Relaxed structures: La2LuScO6

Films of La2LuScO6 with (11-20) faces were cut to different thicknesses. Each has the bulk's composition, and bare surfaces. The in-plane lattice was held at the bulk's, and all atoms relaxed.

La2LuScO6 (P3m1), relaxed in HSE06:
{"group": "P3m1", "cell": {"a": 3.726, "c": 11.826}, "sites": [["La", "1c", "2/3", "1/3", 0.116], ["La", "1c", "2/3", "1/3", 0.6039], ["Lu", "1a", 0, 0, 0.8641], ["O", "1a", 0, 0, 0.1938], ["O", "1a", 0, 0, 0.6825], ["O", "1b", "1/3", "2/3", 0.0055], ["O", "1b", "1/3", "2/3", 0.4941], ["O", "1c", "2/3", "1/3", 0.3403], ["O", "1c", "2/3", "1/3", 0.8376], ["Sc", "1a", 0, 0, 0.3621]]}

La2LuScO6 (P3m1), relaxed in PBEsol:
{"group": "P3m1", "cell": {"a": 3.715, "c": 11.633}, "sites": [["La", "1c", "2/3", "1/3", 0.1151], ["La", "1c", "2/3", "1/3", 0.6036], ["Lu", "1a", 0, 0, 0.8651], ["O", "1a", 0, 0, 0.1931], ["O", "1a", 0, 0, 0.6825], ["O", "1b", "1/3", "2/3", 0.0042], ["O", "1b", "1/3", "2/3", 0.4937], ["O", "1c", "2/3", "1/3", 0.3413], ["O", "1c", "2/3", "1/3", 0.838], ["Sc", "1a", 0, 0, 0.3635]]}

La2LuScO6 (P3m1), relaxed in r2SCAN:
{"group": "P3m1", "cell": {"a": 3.733, "c": 11.795}, "sites": [["La", "1c", "2/3", "1/3", 0.1148], ["La", "1c", "2/3", "1/3", 0.6038], ["Lu", "1a", 0, 0, 0.8645], ["O", "1a", 0, 0, 0.1936], ["O", "1a", 0, 0, 0.6834], ["O", "1b", "1/3", "2/3", 0.0038], ["O", "1b", "1/3", "2/3", 0.4938], ["O", "1c", "2/3", "1/3", 0.3411], ["O", "1c", "2/3", "1/3", 0.8386], ["Sc", "1a", 0, 0, 0.3626]]}

La2LuScO6 (P3m1), relaxed in r2SCAN+rVV10:
{"group": "P3m1", "cell": {"a": 3.725, "c": 11.706}, "sites": [["La", "1c", "2/3", "1/3", 0.1149], ["La", "1c", "2/3", "1/3", 0.6042], ["Lu", "1a", 0, 0, 0.8654], ["O", "1a", 0, 0, 0.1933], ["O", "1a", 0, 0, 0.6833], ["O", "1b", "1/3", "2/3", 0.0028], ["O", "1b", "1/3", "2/3", 0.493], ["O", "1c", "2/3", "1/3", 0.3412], ["O", "1c", "2/3", "1/3", 0.8382], ["Sc", "1a", 0, 0, 0.3636]]}

The (11-20) surface of La2LuScO6 (P3m1), 3.7 Å film, relaxed in HSE06:
20
Lattice="11.8257 0 0 0 6.4539 0 0 0 14.8575" pbc="T T F"
La 10.01 0.111 5.995
O 1.966 3.328 6.006
La 4.247 3.331 5.999
O 7.753 0.111 6.079
O 0.491 0.107 6.425
O 6.552 3.335 6.428
Lu 1.516 1.72 7.433
O 3.75 1.728 7.442
Sc 7.421 1.722 7.431
O 9.511 1.719 7.435
Lu 1.516 4.947 7.425
Sc 7.421 4.949 7.427
O 9.511 4.946 7.422
O 3.75 4.955 7.415
O 6.552 0.108 8.429
O 0.491 3.334 8.432
O 7.753 3.338 8.778
O 1.966 0.101 8.852
La 4.247 0.104 8.859
La 10.01 3.338 8.863

The (11-20) surface of La2LuScO6 (P3m1), 3.7 Å film, relaxed in PBEsol:
20
Lattice="11.6328 0 0 0 6.4344 0 0 0 14.8575" pbc="T T F"
La 9.851 0.109 5.98
O 1.913 3.321 6.008
La 4.175 3.322 5.98
O 7.61 0.109 6.081
O 0.5 0.107 6.407
O 6.452 3.324 6.411
Lu 1.489 1.715 7.431
O 3.694 1.718 7.434
Sc 7.292 1.716 7.43
O 9.371 1.715 7.432
Lu 1.489 4.932 7.427
O 3.694 4.935 7.423
Sc 7.292 4.933 7.427
O 9.371 4.932 7.426
O 6.452 0.107 8.447
O 0.5 3.325 8.45
O 1.913 0.104 8.849
O 7.61 3.326 8.777
La 4.175 0.105 8.878
La 9.851 3.327 8.878

The (11-20) surface of La2LuScO6 (P3m1), 3.7 Å film, relaxed in r2SCAN:
20
Lattice="11.7956 0 0 0 6.466 0 0 0 14.8575" pbc="T T F"
La 9.991 0.108 5.978
O 1.946 3.34 6.005
La 4.232 3.34 5.979
O 7.727 0.108 6.074
O 0.505 0.108 6.417
O 6.54 3.341 6.418
Lu 1.513 1.724 7.429
O 3.734 1.725 7.43
Sc 7.4 1.724 7.429
O 9.493 1.724 7.429
Lu 1.513 4.957 7.428
O 3.734 4.958 7.427
Sc 7.4 4.957 7.428
O 9.493 4.957 7.428
O 6.54 0.108 8.439
O 0.505 3.341 8.44
O 7.727 3.341 8.784
O 1.946 0.107 8.853
La 4.232 0.107 8.878
La 9.991 3.341 8.88

The (11-20) surface of La2LuScO6 (P3m1), 3.7 Å film, relaxed in r2SCAN+rVV10:
20
Lattice="11.7053 0 0 0 6.4525 0 0 0 14.8575" pbc="T T F"
La 9.915 0.107 5.968
O 1.918 3.334 6.003
La 4.202 3.334 5.969
O 7.652 0.107 6.073
O 0.509 0.108 6.404
O 6.498 3.334 6.404
Lu 1.499 1.721 7.428
O 3.714 1.72 7.428
Sc 7.339 1.721 7.428
O 9.428 1.721 7.428
Lu 1.499 4.947 7.429
O 3.714 4.947 7.429
Sc 7.339 4.947 7.429
O 9.428 4.947 7.429
O 6.498 0.108 8.453
O 0.509 3.334 8.454
O 7.652 3.334 8.784
O 1.918 0.108 8.855
La 4.202 0.108 8.889
La 9.915 3.333 8.89

The (11-20) surface of La2LuScO6 (P3m1), 5.6 Å film, relaxed in HSE06:
30
Lattice="11.8257 0 0 0 6.4539 0 0 0 16.715" pbc="T T F"
O 3.885 3.124 6.157
O 9.773 3.291 6.173
Lu 1.853 2.993 6.442
Sc 7.901 3.244 6.536
La 4.361 5.431 6.532
La 10.232 5.63 6.529
O 1.886 5.037 6.557
O 7.854 5.132 6.57
O 0.113 1.06 6.844
O 6.018 0.779 6.955
O 3.502 0.051 8.357
O 9.305 0.232 8.357
La 4.75 2.174 8.357
La 10.609 2.34 8.357
O 2.16 2.424 8.357
O 8.075 2.697 8.357
O 5.512 4.583 8.357
O 11.306 4.757 8.357
Sc 7.171 6.242 8.357
Lu 1.333 6.317 8.357
O 6.018 0.779 9.76
O 0.113 1.06 9.871
O 7.854 5.132 10.145
Sc 7.901 3.244 10.179
O 1.886 5.037 10.158
La 4.361 5.431 10.183
La 10.232 5.63 10.186
Lu 1.853 2.993 10.273
O 9.773 3.291 10.542
O 3.885 3.124 10.557

The (11-20) surface of La2LuScO6 (P3m1), 5.6 Å film, relaxed in PBEsol:
30
Lattice="11.6328 0 0 0 6.4344 0 0 0 16.715" pbc="T T F"
O 3.826 3.115 6.176
O 9.622 3.271 6.19
Lu 1.806 2.992 6.451
Sc 7.745 3.225 6.532
La 4.306 5.429 6.53
La 10.087 5.608 6.526
O 1.847 5.029 6.568
O 7.717 5.117 6.565
O 0.104 1.037 6.843
O 5.919 0.779 6.952
O 3.456 0.066 8.357
O 9.163 0.226 8.357
La 4.678 2.184 8.357
La 10.433 2.335 8.357
O 2.101 2.418 8.357
O 7.92 2.682 8.357
O 5.436 4.579 8.357
O 11.141 4.731 8.357
Sc 7.072 6.222 8.357
Lu 1.316 6.303 8.357
O 5.919 0.779 9.763
O 0.104 1.037 9.872
O 1.847 5.029 10.147
O 7.717 5.117 10.15
Sc 7.745 3.225 10.183
La 4.306 5.429 10.185
La 10.087 5.608 10.189
Lu 1.806 2.992 10.264
O 3.826 3.115 10.539
O 9.622 3.271 10.525

The (11-20) surface of La2LuScO6 (P3m1), 5.6 Å film, relaxed in r2SCAN:
30
Lattice="11.7956 0 0 0 6.466 0 0 0 16.715" pbc="T T F"
O 3.871 3.13 6.153
O 9.748 3.284 6.173
Lu 1.84 2.993 6.446
Sc 7.863 3.235 6.527
La 4.353 5.452 6.519
La 10.217 5.636 6.515
O 1.857 5.038 6.564
O 7.825 5.133 6.565
O 0.139 1.07 6.841
O 6.014 0.792 6.947
O 3.489 0.059 8.357
O 9.287 0.231 8.357
La 4.748 2.194 8.357
La 10.589 2.348 8.357
O 2.156 2.443 8.357
O 8.032 2.696 8.357
O 5.504 4.609 8.357
O 11.284 4.771 8.357
Lu 1.332 6.326 8.357
Sc 7.163 6.256 8.357
O 6.014 0.792 9.768
O 0.139 1.07 9.874
O 7.825 5.133 10.15
Sc 7.863 3.235 10.188
O 1.857 5.038 10.151
La 4.353 5.452 10.196
La 10.217 5.636 10.2
Lu 1.84 2.993 10.269
O 9.748 3.284 10.542
O 3.871 3.13 10.562

The (11-20) surface of La2LuScO6 (P3m1), 5.6 Å film, relaxed in r2SCAN+rVV10:
30
Lattice="11.7053 0 0 0 6.4525 0 0 0 16.715" pbc="T T F"
O 3.85 3.132 6.153
O 9.667 3.261 6.171
Lu 1.817 2.988 6.446
Sc 7.778 3.202 6.526
La 4.329 5.452 6.514
La 10.137 5.608 6.51
O 1.838 5.034 6.562
O 7.745 5.106 6.566
O 0.145 1.071 6.838
O 5.996 0.824 6.94
O 3.473 0.07 8.357
O 9.218 0.217 8.357
La 4.716 2.207 8.357
La 10.502 2.338 8.357
O 2.14 2.448 8.357
O 7.966 2.682 8.357
O 5.464 4.612 8.357
O 11.202 4.748 8.357
Sc 7.118 6.246 8.357
Lu 1.324 6.315 8.357
O 5.996 0.824 9.775
O 0.145 1.071 9.877
O 7.745 5.106 10.149
Sc 7.778 3.202 10.189
O 1.838 5.034 10.153
La 4.329 5.452 10.201
La 10.137 5.608 10.205
Lu 1.817 2.988 10.269
O 9.667 3.261 10.544
O 3.85 3.132 10.562

The (11-20) surface of La2LuScO6 (P3m1), 7.4 Å film, relaxed in HSE06:
40
Lattice="11.8257 0 0 0 6.4539 0 0 0 18.5725" pbc="T T F"
O 2.072 5.165 6.248
La 4.368 5.042 6.28
La 10.137 5.265 6.284
O 3.596 2.953 6.447
O 7.801 5.299 6.529
O 9.393 3.189 6.603
O 0.297 1.337 6.802
Lu 1.527 3.117 6.894
O 6.465 1.536 6.958
Sc 7.426 3.288 7.237
O 11.689 4.422 7.916
Lu 1.602 6.388 7.926
Sc 7.662 0.214 7.983
O 9.705 0.156 7.983
O 3.809 6.355 7.986
O 5.678 4.157 8.089
La 4.541 2.07 8.417
La 10.486 2.274 8.391
O 2.001 2.158 8.723
O 8.004 2.304 8.897
O 8.004 5.531 9.676
O 2.001 5.385 9.849
La 4.541 5.297 10.156
La 10.486 5.501 10.181
O 5.678 0.93 10.483
O 3.809 3.128 10.587
Lu 1.602 3.161 10.646
Sc 7.662 3.441 10.589
O 9.705 3.383 10.59
O 11.689 1.196 10.657
Sc 7.426 0.061 11.335
O 6.465 4.763 11.615
Lu 1.527 6.344 11.678
O 0.297 4.564 11.77
O 7.801 2.072 12.043
O 9.393 6.416 11.969
O 3.596 6.18 12.125
La 4.368 1.815 12.292
O 2.072 1.938 12.324
La 10.137 2.038 12.289

The (11-20) surface of La2LuScO6 (P3m1), 7.4 Å film, relaxed in PBEsol:
40
Lattice="11.6328 0 0 0 6.4344 0 0 0 18.5725" pbc="T T F"
La 4.318 5.038 6.292
O 2.026 5.145 6.252
La 10 5.279 6.292
O 3.549 2.95 6.452
O 7.664 5.29 6.528
O 9.273 3.195 6.606
O 0.277 1.306 6.786
O 6.339 1.528 6.948
Lu 1.495 3.094 6.886
Sc 7.315 3.267 7.223
O 11.52 4.436 7.941
Lu 1.55 6.346 7.93
Sc 7.509 0.196 8.004
O 9.545 0.153 8.004
O 3.737 6.333 7.996
O 5.596 4.159 8.119
La 4.458 2.066 8.428
La 10.327 2.27 8.41
O 1.949 2.156 8.709
O 7.88 2.28 8.879
O 7.88 5.497 9.693
O 1.949 5.373 9.863
La 4.458 5.284 10.145
La 10.327 5.487 10.163
O 5.596 0.942 10.454
O 11.52 1.219 10.631
Lu 1.55 3.129 10.642
O 3.737 3.115 10.577
Sc 7.509 3.414 10.569
O 9.545 3.37 10.569
Sc 7.315 0.05 11.349
O 6.339 4.745 11.625
Lu 1.495 6.311 11.687
O 0.277 4.523 11.787
O 7.664 2.073 12.044
O 9.273 6.412 11.966
O 3.549 6.167 12.12
La 4.318 1.821 12.28
O 2.026 1.928 12.321
La 10 2.062 12.281

The (11-20) surface of La2LuScO6 (P3m1), 7.4 Å film, relaxed in r2SCAN:
40
Lattice="11.7956 0 0 0 6.466 0 0 0 18.5725" pbc="T T F"
O 2.051 5.169 6.243
La 4.364 5.057 6.265
La 10.131 5.289 6.268
O 3.583 2.96 6.444
O 7.772 5.309 6.515
O 9.387 3.203 6.603
O 0.3 1.329 6.789
O 6.442 1.539 6.94
Lu 1.52 3.117 6.898
Sc 7.414 3.29 7.23
O 11.679 4.449 7.927
Lu 1.588 6.387 7.92
Sc 7.628 0.202 7.981
O 9.676 0.157 7.977
O 3.787 6.369 7.975
O 5.672 4.174 8.099
La 4.528 2.074 8.422
La 10.471 2.277 8.404
O 1.982 2.166 8.725
O 7.981 2.297 8.895
O 7.981 5.53 9.677
O 1.982 5.399 9.848
La 4.528 5.307 10.151
La 10.471 5.51 10.168
O 5.672 0.941 10.473
O 11.679 1.216 10.645
O 3.787 3.136 10.597
Sc 7.628 3.435 10.591
O 9.676 3.39 10.596
Lu 1.588 3.154 10.653
Sc 7.414 0.057 11.342
O 6.442 4.772 11.632
Lu 1.52 6.35 11.674
O 0.3 4.562 11.783
O 9.387 6.436 11.969
O 7.772 2.076 12.058
O 3.583 6.193 12.128
La 4.364 1.824 12.307
O 2.051 1.936 12.33
La 10.131 2.056 12.304

The (11-20) surface of La2LuScO6 (P3m1), 7.4 Å film, relaxed in r2SCAN+rVV10:
40
Lattice="11.7053 0 0 0 6.4525 0 0 0 18.5725" pbc="T T F"
O 2.031 5.159 6.238
La 4.35 5.059 6.272
La 10.068 5.301 6.271
O 3.566 2.959 6.441
O 7.698 5.298 6.515
O 9.331 3.206 6.603
O 0.285 1.309 6.776
O 6.382 1.53 6.933
Lu 1.506 3.106 6.88
Sc 7.363 3.279 7.221
O 11.602 4.452 7.939
Lu 1.562 6.363 7.924
Sc 7.553 0.195 7.995
O 9.6 0.154 7.99
O 3.755 6.35 7.985
O 5.641 4.171 8.121
La 4.488 2.072 8.426
La 10.397 2.274 8.411
O 1.954 2.161 8.711
O 7.921 2.279 8.886
O 7.921 5.505 9.687
O 1.954 5.387 9.861
La 4.488 5.298 10.147
La 10.397 5.5 10.161
O 5.641 0.945 10.451
O 11.602 1.226 10.633
Lu 1.562 3.137 10.648
O 3.755 3.123 10.587
Sc 7.553 3.421 10.577
O 9.6 3.38 10.583
Sc 7.363 0.053 11.352
O 6.382 4.756 11.639
Lu 1.506 6.332 11.692
O 0.285 4.535 11.797
O 9.331 6.432 11.97
O 7.698 2.072 12.057
O 3.566 6.185 12.131
La 4.35 1.833 12.301
O 2.031 1.933 12.334
La 10.068 2.074 12.302
